Crystal record: MgCd2Zn3S6 (P31m)

This crystal was modelled from MgZnS2 (P3m1; itself made from ZnS by substitution) by replacing 66.7% of the Mg by Cd in an ordered pattern.

We optimised the atoms and lattice with plane-wave PBEsol in VASP, keeping the symmetry. We then ran G0W0@r2SCAN (VASP) and evGW0@PBEsol (VASP) on the result. For comparison we relaxed it with the machine-learned potential MACE-MPA-0.

Computing times, on virtual CPUs of a shared AMD EPYC server
Method | k-points | One run
PBEsol (VASP) | 4×4×4 | 68 s on 1 CPU
G0W0@r2SCAN (VASP) | 2×2×2 | 8.6 min on 16 CPUs
evGW0@PBEsol (VASP) | 2×2×2 | 10 min on 16 CPUs
MACE-MPA-0 | n/a | under 1 s on 1 CPU
One run is the wall time to compute the 12-atom cell from scratch, at fixed geometry with those k-points, plus any analysis of its bands, orbitals and charges, which differs between methods.

The G0W0@r2SCAN gap is rough, as its basis and k-mesh aren't fully converged. The evGW0@PBEsol gap is rough, as its basis and k-mesh aren't fully converged. The formation energy's elemental references include the S8 molecule.

The crystal is trigonal, P31m (No. 157), with a = 6.784 Å, c = 6.486 Å. Its sites are Cd 2b (1/3, 2/3, 0.995); Mg 1a (0, 0, 0.997); S 2b (1/3, 2/3, 0.607), 1a (0, 0, 0.619), 3c (0, 0.3240, 0.143); Zn 3c (0, 0.3309, 0.501). Mg has 4 S at 2.39 to 2.45 Å; Zn has 4 S at 2.32 to 2.37 Å; Cd has 4 S at 2.49 to 2.52 Å.

Property | Method and value
Band gap (eV) | PBEsol gives 1.74, G0W0@r2SCAN gives 3.28, evGW0@PBEsol gives 3.15
Formation energy (eV/atom) | PBEsol gives −0.824, MACE-MPA-0 gives −0.838
Volume per atom (Å³) | PBEsol gives 21.54, MACE-MPA-0 gives 22.63
Mean static permittivity | PBEsol gives 8.8
Bulk modulus (GPa) | PBEsol gives 67, MACE-MPA-0 gives 59
Harmonic-mean electron mass (m_e) | PBEsol gives 0.170

In PBEsol the gap is direct in this ordered cell; the valence edge is mainly S p; the conduction edge is mainly S s and Zn s.

At 0 K, PBEsol finds no imaginary vibration at the zone centre.